Relaxed structures: La4SnSe3

In La4SnSe3, a fraction x of the Se atoms was replaced by S. Every composition used one cell of 8 atoms with 3 of these sites, and the atoms and the lattice relaxed.

La4SnSe3 (I4/mmm), relaxed in r2SCAN+D3(BJ) (our DFT code):
{"group": "I4/mmm", "cell": {"a": 6.214, "c": 12.429}, "sites": [["La", "4c", 0, 0.5, 0], ["La", "4e", 0, 0, 0.2539], ["Se", "2b", 0, 0, 0.5], ["Se", "4d", 0, 0.5, 0.25], ["Sn", "2a", 0, 0, 0]]}

La4SnSe3 (I4/mmm), relaxed in OFR2 (VASP):
{"group": "I4/mmm", "cell": {"a": 6.166, "c": 12.338}, "sites": [["La", "4c", 0, 0.5, 0], ["La", "4e", 0, 0, 0.2537], ["Se", "2b", 0, 0, 0.5], ["Se", "4d", 0, 0.5, 0.25], ["Sn", "2a", 0, 0, 0]]}

La4SnSe3 (I4/mmm), relaxed in rev-vdW-DF2 (CP2K):
{"group": "I4/mmm", "cell": {"a": 6.235, "c": 12.483}, "sites": [["La", "4c", 0, 0.5, 0], ["La", "4e", 0, 0, 0.255], ["Se", "2b", 0, 0, 0.5], ["Se", "4d", 0, 0.5, 0.25], ["Sn", "2a", 0, 0, 0]]}

La4SnSe2S (I4/mmm), relaxed in PBEsol (our DFT code):
{"group": "I4/mmm", "cell": {"a": 6.103, "c": 12.166}, "sites": [["La", "4c", 0, 0.5, 0], ["La", "4e", 0, 0, 0.2611], ["S", "2b", 0, 0, 0.5], ["Se", "4d", 0, 0.5, 0.25], ["Sn", "2a", 0, 0, 0]]}

La4SnSe2S (I4/mmm), relaxed in r2SCAN+D3(BJ) (our DFT code):
{"group": "I4/mmm", "cell": {"a": 6.17, "c": 12.293}, "sites": [["La", "4c", 0, 0.5, 0], ["La", "4e", 0, 0, 0.2589], ["S", "2b", 0, 0, 0.5], ["Se", "4d", 0, 0.5, 0.25], ["Sn", "2a", 0, 0, 0]]}

La4SnSe2S (I4/mmm), relaxed in HSE06 (our DFT code):
{"group": "I4/mmm", "cell": {"a": 6.178, "c": 12.291}, "sites": [["La", "4c", 0, 0.5, 0], ["La", "4e", 0, 0, 0.2585], ["S", "2b", 0, 0, 0.5], ["Se", "4d", 0, 0.5, 0.25], ["Sn", "2a", 0, 0, 0]]}

La4SnSe2S (I4/mmm), relaxed in rev-vdW-DF2 (CP2K):
{"group": "I4/mmm", "cell": {"a": 6.189, "c": 12.339}, "sites": [["La", "4c", 0, 0.5, 0], ["La", "4e", 0, 0, 0.2605], ["S", "2b", 0, 0, 0.5], ["Se", "4d", 0, 0.5, 0.25], ["Sn", "2a", 0, 0, 0]]}

La4SnSeS2 (I-4m2), relaxed in PBEsol (our DFT code):
{"group": "I-4m2", "cell": {"a": 6.054, "c": 12.066}, "sites": [["La", "4e", 0, 0, 0.2609], ["La", "4f", 0, 0.5, 0.0051], ["S", "2b", 0, 0, 0.5], ["S", "2c", 0, 0.5, 0.25], ["Se", "2d", 0, 0.5, 0.75], ["Sn", "2a", 0, 0, 0]]}

La4SnSeS2 (I-4m2), relaxed in HSE06 (our DFT code):
{"group": "I-4m2", "cell": {"a": 6.13, "c": 12.189}, "sites": [["La", "4e", 0, 0, 0.2587], ["La", "4f", 0, 0.5, 0.0052], ["S", "2b", 0, 0, 0.5], ["S", "2c", 0, 0.5, 0.25], ["Se", "2d", 0, 0.5, 0.75], ["Sn", "2a", 0, 0, 0]]}

La4SnS3 (I4/mmm), relaxed in PBEsol (our DFT code):
{"group": "I4/mmm", "cell": {"a": 6.002, "c": 11.978}, "sites": [["La", "4c", 0, 0.5, 0], ["La", "4e", 0, 0, 0.2608], ["S", "2b", 0, 0, 0.5], ["S", "4d", 0, 0.5, 0.25], ["Sn", "2a", 0, 0, 0]]}

La4SnS3 (I4/mmm), relaxed in r2SCAN+D3(BJ) (our DFT code):
{"group": "I4/mmm", "cell": {"a": 6.071, "c": 12.102}, "sites": [["La", "4c", 0, 0.5, 0], ["La", "4e", 0, 0, 0.259], ["S", "2b", 0, 0, 0.5], ["S", "4d", 0, 0.5, 0.25], ["Sn", "2a", 0, 0, 0]]}

La4SnS3 (I4/mmm), relaxed in HSE06 (our DFT code):
{"group": "I4/mmm", "cell": {"a": 6.078, "c": 12.098}, "sites": [["La", "4c", 0, 0.5, 0], ["La", "4e", 0, 0, 0.2588], ["S", "2b", 0, 0, 0.5], ["S", "4d", 0, 0.5, 0.25], ["Sn", "2a", 0, 0, 0]]}

La4SnS3 (I4/mmm), relaxed in rev-vdW-DF2 (CP2K):
{"group": "I4/mmm", "cell": {"a": 6.083, "c": 12.137}, "sites": [["La", "4c", 0, 0.5, 0], ["La", "4e", 0, 0, 0.2604], ["S", "2b", 0, 0, 0.5], ["S", "4d", 0, 0.5, 0.25], ["Sn", "2a", 0, 0, 0]]}
